Relaxed structures: Cs3RbAg2P2

One point defect at a time was put into Cs3RbAg2P2: P vacancy (9-fold site); Rb-on-Ag antisite. The perfect cell has 32 atoms. Its lattice was held, and the atoms relaxed.

Cs3RbAg2P2 (Pm), relaxed in PBEsol:
{"group": "Pm", "cell": {"a": 6.578, "b": 6.173, "c": 6.706, "beta": 107.26}, "sites": [["Ag", "2c", 0.5344, 0.2492, 0.1912], ["Cs", "1a", 0.3448, 0, 0.6656], ["Cs", "1a", 0.9988, 0, 0.0032], ["Cs", "1b", 0.066, 0.5, 0.3724], ["P", "1a", 0.769, 0, 0.4321], ["P", "1b", 0.309, 0.5, 0.9453], ["Rb", "1b", 0.7213, 0.5, 0.7055]]}

Cs3RbAg2P2 (Pm), relaxed in r2SCAN+D4+SOC:
{"group": "Pm", "cell": {"a": 6.613, "b": 6.256, "c": 6.822, "beta": 107.31}, "sites": [["Ag", "2c", 0.5341, 0.2493, 0.1915], ["Cs", "1a", 0.3441, 0, 0.6678], ["Cs", "1a", 0.9951, 0, 0.0034], ["Cs", "1b", 0.0683, 0.5, 0.3716], ["P", "1a", 0.7656, 0, 0.4319], ["P", "1b", 0.3118, 0.5, 0.9459], ["Rb", "1b", 0.7244, 0.5, 0.703]]}

A neutral P vacancy (9-fold site) in Cs3RbAg2P2 (Pm), 32-atom cell, relaxed in r2SCAN:
31
Lattice="-4.6518 -6.2995 -6.4993 4.6518 -6.2995 6.4993 -8.6361 0 6.5998" pbc="T T T"
P -4.196 -6.261 -2.812
Ag -3.187 -7.847 -1.237
Ag -3.147 -4.699 -1.239
Cs -6.535 -6.37 0.014
P -2.261 -9.449 0.371
P -2.124 -3.15 0.366
Rb 1.128 -9.449 1.908
Rb 1.242 -3.15 1.908
Rb -5.463 -9.449 2.011
Rb -5.191 -3.15 2.109
Cs -9.583 -6.283 2.201
Cs -2.937 -6.326 2.19
P 0.455 -6.338 3.687
P -6.195 -6.283 3.799
Cs -8.482 -9.449 4.139
Cs -1.753 -9.449 4.123
Cs -1.665 -3.15 4.092
Cs -8.304 -3.15 4.265
Ag -5.308 -10.816 5.281
Ag -5.308 -8.082 5.281
Ag 1.504 -7.9 5.26
Ag 1.465 -4.752 5.262
Ag -5.126 -4.746 5.357
Ag -5.126 -1.554 5.357
Cs -1.883 -6.229 6.513
Cs -8.618 -12.571 6.565
Cs -8.618 -6.328 6.565
P -4.135 -3.15 6.929
Cs -4.931 -6.316 8.7
Cs 1.715 -6.273 8.69
P -1.543 -6.316 10.299

A neutral P vacancy (9-fold site) in Cs3RbAg2P2 (Pm), 32-atom cell, relaxed in PBEsol:
31
Lattice="-4.6209 -6.1728 -6.3805 4.6209 -6.1728 6.3805 -8.5343 0 6.4474" pbc="T T T"
P -4.199 -6.136 -2.766
Ag -3.157 -7.69 -1.216
Ag -3.124 -4.608 -1.215
Cs -6.512 -6.222 -0.001
P -2.191 -9.259 0.362
P -2.075 -3.086 0.363
Rb -5.373 -9.259 1.915
Rb 1.167 -9.259 1.851
Rb 1.247 -3.086 1.866
Rb -5.131 -3.086 2.015
Cs -9.5 -6.179 2.169
Cs -2.91 -6.196 2.153
P 0.422 -6.21 3.615
P -6.149 -6.156 3.692
Cs -8.337 -9.259 4.044
Cs -1.711 -9.259 4.016
Cs -1.636 -3.086 4.013
Cs -8.205 -3.086 4.15
Ag -5.219 -10.62 5.158
Ag -5.219 -7.898 5.158
Ag 1.497 -7.737 5.165
Ag -5.066 -4.655 5.241
Ag 1.464 -4.656 5.164
Ag -5.066 -1.518 5.241
Cs -8.53 -12.32 6.421
Cs -8.53 -6.198 6.421
Cs -1.891 -6.124 6.38
P -4.062 -3.086 6.797
Cs -4.879 -6.167 8.549
Cs 1.711 -6.149 8.534
P -1.528 -6.19 10.072

A neutral P vacancy (9-fold site) in Cs3RbAg2P2 (Pm), 32-atom cell, relaxed in r2SCAN+D4+SOC:
31
Lattice="-4.6311 -6.256 -6.479 4.6311 -6.256 6.479 -8.5936 0 6.5763" pbc="T T T"
P -4.183 -6.22 -2.811
Ag -3.17 -7.795 -1.232
Ag -3.134 -4.668 -1.235
Cs -6.504 -6.319 0.013
P -2.238 -9.384 0.379
P -2.108 -3.128 0.373
Rb 1.129 -9.384 1.894
Rb 1.236 -3.128 1.898
Rb -5.434 -9.384 1.998
Rb -5.177 -3.128 2.088
Cs -2.924 -6.279 2.187
Cs -9.538 -6.236 2.194
P 0.448 -6.292 3.668
P -6.172 -6.24 3.776
Cs -8.438 -9.384 4.123
Cs -1.749 -9.384 4.108
Cs -1.662 -3.128 4.079
Cs -8.275 -3.128 4.242
Ag 1.497 -7.844 5.244
Ag 1.461 -4.717 5.247
Ag -5.271 -10.748 5.271
Ag -5.271 -8.02 5.271
Ag -5.1 -4.714 5.339
Ag -5.1 -1.542 5.339
Cs -8.571 -12.485 6.544
Cs -8.571 -6.283 6.544
Cs -1.873 -6.193 6.492
P -4.107 -3.128 6.914
Cs -4.907 -6.276 8.673
Cs 1.708 -6.233 8.666
P -1.541 -6.272 10.255

A neutral Rb-on-Ag antisite in Cs3RbAg2P2 (Pm), 32-atom cell, relaxed in r2SCAN:
32
Lattice="-4.6518 -6.2995 -6.4993 4.6518 -6.2995 6.4993 -8.6361 0 6.5998" pbc="T T T"
P -4.489 -6.634 -2.912
Rb -2.407 -4.636 -1.906
Ag -3.25 -7.931 -1.263
Cs -6.564 -6.311 -0.037
Cs -0.069 -0.057 0.068
P -2.206 -9.416 0.359
P -2.176 -2.96 0.672
Rb 1.095 -9.419 1.612
Rb -5.42 -9.455 1.999
Rb 1.112 -3.154 1.978
Rb -5.286 -3.115 1.981
Cs -9.58 -6.446 2.06
Cs -2.992 -6.299 2.195
Cs -2.994 -12.53 2.285
P 0.433 -6.395 3.771
P -6.292 -6.335 3.79
Cs -8.413 -9.454 4.162
Cs -1.696 -9.442 4.151
Cs -1.768 -3.229 4.151
Cs -8.073 -2.967 4.158
Ag -5.184 -4.79 5.333
Ag 1.462 -4.75 5.297
Ag -5.127 -1.544 5.324
Ag -5.183 -10.962 5.371
Ag -5.211 -7.872 5.371
Ag 1.458 -7.842 5.451
Cs -1.969 -6.29 6.57
Cs -8.502 -6.238 6.737
P -4.243 -3.188 6.908
P -4.198 -9.414 6.991
Cs -4.953 -6.27 8.808
P -1.589 -6.238 10.342

A neutral Rb-on-Ag antisite in Cs3RbAg2P2 (Pm), 32-atom cell, relaxed in PBEsol:
32
Lattice="-4.6209 -6.1728 -6.3805 4.6209 -6.1728 6.3805 -8.5343 0 6.4474" pbc="T T T"
P -4.484 -6.506 -2.862
Rb -2.419 -4.557 -1.831
Ag -3.232 -7.785 -1.24
Cs -6.535 -6.187 -0.052
Cs -0.076 -0.049 0.071
P -2.147 -9.224 0.36
P -2.119 -2.866 0.682
Rb 1.125 -9.238 1.566
Rb -5.334 -9.265 1.919
Rb 1.126 -3.087 1.922
Rb -5.212 -3.048 1.913
Cs -9.483 -6.314 2.019
Cs -2.955 -6.169 2.152
Cs -2.962 -12.27 2.258
P 0.414 -6.256 3.686
P -6.232 -6.202 3.68
Cs -8.3 -9.27 4.049
Cs -8.001 -2.925 4.038
Cs -1.652 -9.245 4.055
Cs -1.736 -3.168 4.067
Ag -5.121 -10.757 5.24
Ag -5.141 -7.713 5.239
Ag -5.122 -4.684 5.213
Ag 1.464 -4.649 5.198
Ag -5.082 -1.521 5.208
Ag 1.46 -7.661 5.353
Cs -1.957 -6.165 6.431
Cs -8.4 -6.118 6.579
P -4.117 -9.233 6.835
P -4.166 -3.121 6.782
Cs -4.893 -6.148 8.631
P -1.582 -6.127 10.111

A neutral Rb-on-Ag antisite in Cs3RbAg2P2 (Pm), 32-atom cell, relaxed in r2SCAN+D4+SOC:
32
Lattice="-4.6311 -6.256 -6.479 4.6311 -6.256 6.479 -8.5936 0 6.5763" pbc="T T T"
P -4.475 -6.582 -2.912
Rb -2.397 -4.592 -1.914
Ag -3.236 -7.873 -1.263
Cs -6.525 -6.266 -0.029
Cs -0.062 -0.053 0.066
P -2.193 -9.349 0.363
P -2.159 -2.947 0.673
Rb 1.089 -9.351 1.607
Rb -5.401 -9.389 1.983
Rb -5.268 -3.098 1.967
Rb 1.112 -3.138 1.967
Cs -9.536 -6.4 2.058
Cs -2.981 -6.256 2.19
Cs -2.984 -12.443 2.275
P 0.425 -6.354 3.748
P -6.267 -6.293 3.771
Cs -8.374 -9.389 4.149
Cs -1.69 -9.383 4.138
Cs -1.76 -3.209 4.143
Cs -8.034 -2.948 4.151
Ag -5.154 -4.758 5.316
Ag 1.456 -4.718 5.277
Ag -5.095 -1.53 5.305
Ag -5.153 -10.887 5.354
Ag -5.182 -7.82 5.356
Ag 1.451 -7.785 5.436
Cs -1.954 -6.249 6.552
Cs -8.471 -6.192 6.707
P -4.21 -3.165 6.895
P -4.165 -9.352 6.981
Cs -4.93 -6.228 8.781
P -1.583 -6.193 10.298
